Tetragonal YLuSb from first principles

YLuSb was modelled from YScSb (P4/nmm) by replacing Sc by Lu.

Method
Structure relaxed by r2SCAN in the program VASP. Also run on that structure: the hybrid HSE06 (VASP). Relaxed separately: PBEsol (VASP) and the machine-learned potential PET-MAD-S 1.6.

Computing times, on virtual CPUs of a shared Intel Xeon server
Method | k-points | One run
r2SCAN (VASP) | 8×8×4 | 3.5 min on 2 CPUs
PBEsol (VASP) | 8×8×4 | 2.9 min on 1 CPU
v2-sregTM (VASP) | 8×8×4 | 6.2 min on 1 CPU
r2SCAN+rVV10 (VASP) | 8×8×4 | 9.1 min on 1 CPU
HSE06 (VASP) | 8×8×4 | 28 min on 16 CPUs
PET-MAD-S 1.6 | n/a | under 1 s on 1 CPU
One run is the wall time to compute the 6-atom cell from scratch, at fixed geometry with those k-points, plus any analysis of its bands, orbitals and charges, which differs between methods. HSE06 (VASP) takes its exact exchange from every second k-point along each axis.

HSE06 tends to make a metal's bands too wide and its moments too large, so a GGA is often nearer to measurement. The density of states is a broadened average over interpolated bands, and can be 20% or more from the value at the Fermi level itself.

Properties
Property | r2SCAN | HSE06 | PBEsol | PET-MAD-S 1.6
Formation energy (eV/atom) | −0.952 | n/a | −0.854 | −0.928
Volume per atom (Å³) | 27.21 | n/a | 26.27 | 27.40
Bulk modulus (GPa) | 68 | n/a | 70 | 59
Density of states at E_F (states/eV per atom) | 0.71 | 0.54 | 0.73 | n/a
Shear modulus (GPa) | 41 | n/a | 41 | 31
Debye temperature from elasticity (K) | 253 | n/a | 250 | 220
Highest phonon at Γ (cm⁻¹) | n/a | n/a | 161 | 144

It has no band gap in r2SCAN, and the states at the Fermi level are mainly Lu d and Y d. It has none in HSE06 either.

Stability
At 0 K, PBEsol finds no imaginary vibration at the zone centre.

Structure
The crystal is tetragonal (P4/nmm). Its primitive cell in extended XYZ format, in Å:
6
Lattice="4.4186 0 0 0 4.4186 0 0 0 8.3628" pbc="T T T"
Lu 0 0 0
Lu 2.209 2.209 0
Y 2.209 0 2.924
Y 0 2.209 5.439
Sb 2.209 0 6.051
Sb 0 2.209 2.312